Computed properties of Ga2Al4N5As (Cm)

This crystal was built from Ga2Al4P5As (Cm; itself made from AlP by substitution) by replacing P by N.

Method
r2SCAN: meta-GGA DFT (VASP), gave the structure
PBEsol: plane-wave DFT (VASP), relaxed for itself
PET-MAD-S 1.6: machine-learned potential, relaxed for itself

Computing times, on virtual CPUs of a shared Intel Xeon server
Method | k-points | One run
r2SCAN (VASP) | 11×11×4 | 4.4 min on 16 CPUs
PBEsol (VASP) | 11×11×4 | 2.5 min on 4 CPUs
r2SCAN+D3(BJ) (VASP) | 11×11×4 | 8.9 min on 6 CPUs
PET-MAD-S 1.6 | n/a | under 1 s on 1 CPU
One run is the wall time to compute the 12-atom cell from scratch, at fixed geometry with those k-points, plus any analysis of its bands, orbitals and charges, which differs between methods.

The density of states is a broadened average over interpolated bands, and can be 20% or more from the value at the Fermi level itself.

Structure
data_Ga2Al4N5As
_symmetry_space_group_name_H-M 'Cm'
_symmetry_Int_Tables_number 8
_cell_length_a 10.845
_cell_length_b 3.27
_cell_length_c 9.108
_cell_angle_alpha 90
_cell_angle_beta 114.47
_cell_angle_gamma 90
loop_
_atom_site_label
_atom_site_fract_x
_atom_site_fract_y
_atom_site_fract_z
Al1 0.0048 0 0.9949
Al2 0.9674 0 0.5115
Al3 0.3518 0 0.7098
Al4 0.6684 0 0.8359
N1 0.4986 0 0.0966
N2 0.8405 0 0.2822
N3 0.4951 0 0.643
N4 0.8378 0 0.8106
N5 0.1659 0 0.9518
Ga1 0.3415 0 0.1575
Ga2 0.6647 0 0.2913
As1 0.1632 0 0.4649

Properties
Method | Formation energy (eV/atom) | Volume per atom (Å³) | Bulk modulus (GPa) | Density of states within 0.4 eV of E_F (states/eV per atom)
r2SCAN | −1.011 | 12.25 | n/a | 0.03
PBEsol | −0.895 | 12.25 | n/a | 0.07
PET-MAD-S 1.6 | −1.011 | 12.21 | 167 | n/a

It has no band gap in r2SCAN, and the states at the Fermi level are mainly As p and Ga p.

Stability
At 0 K, PET-MAD-S 1.6 finds no imaginary vibration in a supercell of 48 atoms.